Relaxed structures: B6N5P

In B6N5P, every P atom was replaced by As or Sb. Each began in the structure of B6N5P, and the atoms and the lattice relaxed within its symmetry.

B6N5P (Amm2), unstable to distortion according to a learned potential, relaxed in r2SCAN+D3(BJ) (VASP):
{"group": "Amm2", "cell": {"a": 6.735, "b": 2.603, "c": 13.748}, "sites": [["B", "2a", 0, 0, 0.353], ["B", "2a", 0, 0, 0.6467], ["B", "2a", 0, 0, 0.9999], ["B", "2b", 0.5, 0, 0.0003], ["B", "2b", 0.5, 0, 0.3336], ["B", "2b", 0.5, 0, 0.6674], ["N", "2a", 0, 0, 0.1018], ["N", "2a", 0, 0, 0.4541], ["N", "2b", 0.5, 0, 0.2227], ["N", "2b", 0.5, 0, 0.556], ["N", "2b", 0.5, 0, 0.8895], ["P", "2a", 0, 0, 0.775]]}

B6N5As (Amm2), unstable to distortion according to a learned potential, relaxed in r2SCAN+D3(BJ) (VASP):
{"group": "Amm2", "cell": {"a": 6.646, "b": 2.615, "c": 13.988}, "sites": [["As", "2a", 0, 0, 0.2279], ["B", "2a", 0, 0, 0.3584], ["B", "2a", 0, 0, 0.6421], ["B", "2a", 0, 0, 0.9999], ["B", "2b", 0.5, 0, 0.332], ["B", "2b", 0.5, 0, 0.6657], ["B", "2b", 0.5, 0, 0.999], ["N", "2a", 0, 0, 0.5443], ["N", "2a", 0, 0, 0.9005], ["N", "2b", 0.5, 0, 0.1099], ["N", "2b", 0.5, 0, 0.4435], ["N", "2b", 0.5, 0, 0.7768]]}

B6N5Sb (Amm2), unstable to distortion according to a learned potential, relaxed in r2SCAN+D3(BJ) (VASP):
{"group": "Amm2", "cell": {"a": 6.62, "b": 2.634, "c": 14.589}, "sites": [["B", "2a", 0, 0, 0.0023], ["B", "2a", 0, 0, 0.3689], ["B", "2a", 0, 0, 0.6333], ["B", "2b", 0.5, 0, 0.0007], ["B", "2b", 0.5, 0, 0.3347], ["B", "2b", 0.5, 0, 0.6676], ["N", "2a", 0, 0, 0.0967], ["N", "2a", 0, 0, 0.4613], ["N", "2b", 0.5, 0, 0.2216], ["N", "2b", 0.5, 0, 0.5548], ["N", "2b", 0.5, 0, 0.8891], ["Sb", "2a", 0, 0, 0.769]]}
